Magnetic moments of TbNi9Ge4 (I4/mcm)

The starting structure is that of CeCo9Si4 (I4/mcm), with Ce replaced by Tb, Co replaced by Ni, and Si replaced by Ge.

VASP relaxed the atoms and the lattice in PBE, with PBE PAW potentials (Ni_pv, Ge_d, Tb_3), a 520 eV cutoff, Gaussian smearing of 0.1 eV and 5×5×5 k-points along the computed cell's own vectors. The spins are collinear and spin–orbit coupling is left out, so no moment has an orbital part. An atom's moment is the part within a sphere round it, so the atoms' moments needn't add up to the cell's.

Computing times, on virtual CPUs of a shared Intel Xeon server
Method | k-points | Work | Runs | Total CPU time
PBE (VASP) | 5×5×5 | 1 cell of 28 atoms, relaxed | 2 | 3.3 h
A total includes any relaxation, mostly from another method's geometry, and further runs for band edges, spin states, other properties or references, whose cells and meshes can differ.

The 4f electrons of Tb are frozen in the core, as in Tb³⁺, so no computed moment includes theirs. By Hund's rules the free ion has 9 μB, from spin and orbit together, and a crystal's field can lower that. The PBE formation energy is against the pure elements, each relaxed by the same method, and has no fitted corrections. In a test on known compounds, such values lay typically 0.05 eV per atom from measured enthalpies, and over 0.18 in one case of ten. It doesn't show whether the crystal is stable against other compounds.

Property | Method and value
Net spin moment of the 28-atom cell, without the 4f electrons of Tb | PBE gives 0.00 μB
Formation energy | PBE gives −0.390 eV/atom
Volume | PBE gives 13.13 Å³ per atom

In PBE the state given has no atom with a moment of 0.1 μB or more, and no gap or one of under 0.1 eV. Its spins started with sizes of 1.5 μB on Ni. The crystal was relaxed from a start with parallel spins. No antiparallel start was tried, and one might keep its moments. The relaxation kept the symmetry of the atoms and their starting spins. Any distortions of under 0.02 Å were then averaged out.

The crystal is tetragonal (I4/mcm). Its 28-atom cell in JSON:
{"lattice_angstrom": [[-3.9587, 3.9587, 5.867], [3.9587, -3.9587, 5.867], [3.9587, 3.9587, -5.867]], "species": ["Ni", "Ni", "Ni", "Ni", "Ni", "Ni", "Ni", "Ni", "Ni", "Ni", "Ni", "Ni", "Ni", "Ni", "Ni", "Ni", "Ni", "Ni", "Ge", "Ge", "Ge", "Ge", "Ge", "Ge", "Ge", "Ge", "Tb", "Tb"], "fractional": [[0.0685, 0.2023, 0.2707], [0.9315, 0.7978, 0.7293], [0.5685, 0.2978, 0.8662], [0.4315, 0.7022, 0.1338], [0.7978, 0.0685, 0.8662], [0.2023, 0.9315, 0.1338], [0.7022, 0.5685, 0.2707], [0.2978, 0.4315, 0.7293], [0.4449, 0.9449, 0.7532], [0.1917, 0.6917, 0.2468], [0.9449, 0.1917, 0.5], [0.6917, 0.4449, 0.5], [0.5551, 0.0551, 0.2468], [0.8083, 0.3083, 0.7532], [0.0551, 0.8083, 0.5], [0.3083, 0.5551, 0.5], [0.0, 0.5, 0.5], [0.5, 0.0, 0.5], [0.0498, 0.5498, 0.8451], [0.7047, 0.2047, 0.1549], [0.5498, 0.7047, 0.5], [0.2047, 0.0498, 0.5], [0.9502, 0.4502, 0.1549], [0.2953, 0.7953, 0.8451], [0.4502, 0.2953, 0.5], [0.7953, 0.9502, 0.5], [0.75, 0.75, 0.0], [0.25, 0.25, 0.0]]}

Spin moments in μB, without the 4f electrons of Tb, in the same order of atoms:
PBE: 0.00 0.00 0.00 0.00 0.00 0.00 0.00 0.00 0.00 0.00 0.00 0.00 0.00 0.00 0.00 0.00 0.00 0.00 0.00 0.00 0.00 0.00 0.00 0.00 0.00 0.00 0.00 0.00